Relaxed structures: TiRuNi3Al3

A uniaxial stress strained TiRuNi3Al3 along [100]. Positive strain is tensile. Indices refer to the conventional cell of the ordered crystal (Amm2). The atoms and the rest of the lattice relaxed, so that the only stress is the imposed one.

TiRuNi3Al3 (Amm2), -1.6% uniaxial strain along [100], relaxed in r2SCAN (VASP):
{"group": "Amm2", "cell": {"a": 4.086, "b": 8.415, "c": 5.806}, "sites": [["Al", "2a", 0, 0, 0.9919], ["Al", "4e", 0.5, 0.2487, 0.0008], ["Ni", "2b", 0.5, 0, 0.754], ["Ni", "4d", 0, 0.2466, 0.2493], ["Ru", "2b", 0.5, 0, 0.2516], ["Ti", "2a", 0, 0, 0.5022]]}

TiRuNi3Al3 (Amm2), -1.6% uniaxial strain along [100], relaxed in PBEsol (VASP):
{"group": "Amm2", "cell": {"a": 4.077, "b": 8.4, "c": 5.791}, "sites": [["Al", "2a", 0, 0, 0.9911], ["Al", "4e", 0.5, 0.2495, 0.0013], ["Ni", "2b", 0.5, 0, 0.7538], ["Ni", "4d", 0, 0.246, 0.2494], ["Ru", "2b", 0.5, 0, 0.2518], ["Ti", "2a", 0, 0, 0.5017]]}

TiRuNi3Al3 (Amm2), -0.8% uniaxial strain along [100], relaxed in r2SCAN (VASP):
{"group": "Amm2", "cell": {"a": 4.119, "b": 8.417, "c": 5.776}, "sites": [["Al", "2a", 0, 0, 0.9922], ["Al", "4e", 0.5, 0.2489, 0.0008], ["Ni", "2b", 0.5, 0, 0.754], ["Ni", "4d", 0, 0.2464, 0.2493], ["Ru", "2b", 0.5, 0, 0.2515], ["Ti", "2a", 0, 0, 0.5021]]}

TiRuNi3Al3 (Amm2), -0.8% uniaxial strain along [100], relaxed in PBEsol (VASP):
{"group": "Amm2", "cell": {"a": 4.11, "b": 8.403, "c": 5.76}, "sites": [["Al", "2a", 0, 0, 0.9914], ["Al", "4e", 0.5, 0.2497, 0.0014], ["Ni", "2b", 0.5, 0, 0.7538], ["Ni", "4d", 0, 0.2458, 0.2494], ["Ru", "2b", 0.5, 0, 0.2517], ["Ti", "2a", 0, 0, 0.5016]]}

TiRuNi3Al3 (Amm2), +0.8% uniaxial strain along [100], relaxed in r2SCAN (VASP):
{"group": "Amm2", "cell": {"a": 4.186, "b": 8.417, "c": 5.727}, "sites": [["Al", "2a", 0, 0, 0.9928], ["Al", "4e", 0.5, 0.2492, 0.0009], ["Ni", "2b", 0.5, 0, 0.7541], ["Ni", "4d", 0, 0.2461, 0.2491], ["Ru", "2b", 0.5, 0, 0.2513], ["Ti", "2a", 0, 0, 0.5019]]}

TiRuNi3Al3 (Amm2), +0.8% uniaxial strain along [100], relaxed in PBEsol (VASP):
{"group": "Amm2", "cell": {"a": 4.176, "b": 8.403, "c": 5.708}, "sites": [["Al", "2a", 0, 0, 0.992], ["Al", "4e", 0.5, 0.2499, 0.5014], ["Ni", "2b", 0.5, 0, 0.754], ["Ni", "4d", 0, 0.2456, 0.2492], ["Ru", "2b", 0.5, 0, 0.2514], ["Ti", "2a", 0, 0, 0.5014]]}

TiRuNi3Al3 (Amm2), +1.6% uniaxial strain along [100], relaxed in r2SCAN (VASP):
{"group": "Amm2", "cell": {"a": 4.219, "b": 8.414, "c": 5.706}, "sites": [["Al", "2a", 0, 0, 0.993], ["Al", "4e", 0.5, 0.2494, 0.0009], ["Ni", "2b", 0.5, 0, 0.7541], ["Ni", "4d", 0, 0.246, 0.249], ["Ru", "2b", 0.5, 0, 0.2513], ["Ti", "2a", 0, 0, 0.5018]]}

TiRuNi3Al3 (Amm2), +1.6% uniaxial strain along [100], relaxed in PBEsol (VASP):
{"group": "Amm2", "cell": {"a": 4.21, "b": 8.401, "c": 5.687}, "sites": [["Al", "2a", 0, 0, 0.9923], ["Al", "4e", 0.5, 0.2498, 0.5015], ["Ni", "2b", 0.5, 0, 0.754], ["Ni", "4d", 0, 0.2455, 0.2491], ["Ru", "2b", 0.5, 0, 0.2513], ["Ti", "2a", 0, 0, 0.5012]]}

TiRuNi3Al3 (Amm2), +1.6% uniaxial strain along [100], other dimensions held, relaxed in r2SCAN (VASP):
{"group": "Amm2", "cell": {"a": 4.219, "b": 8.418, "c": 5.75}, "sites": [["Al", "2a", 0, 0, 0.993], ["Al", "4e", 0.5, 0.2494, 0.001], ["Ni", "2b", 0.5, 0, 0.754], ["Ni", "4d", 0, 0.246, 0.249], ["Ru", "2b", 0.5, 0, 0.2515], ["Ti", "2a", 0, 0, 0.5015]]}

TiRuNi3Al3 (Amm2), +1.6% uniaxial strain along [100], other dimensions held, relaxed in PBEsol (VASP):
{"group": "Amm2", "cell": {"a": 4.21, "b": 8.404, "c": 5.732}, "sites": [["Al", "2a", 0, 0, 0.9922], ["Al", "4e", 0.5, 0.2498, 0.5016], ["Ni", "2b", 0.5, 0, 0.754], ["Ni", "4d", 0, 0.2455, 0.2491], ["Ru", "2b", 0.5, 0, 0.2516], ["Ti", "2a", 0, 0, 0.501]]}
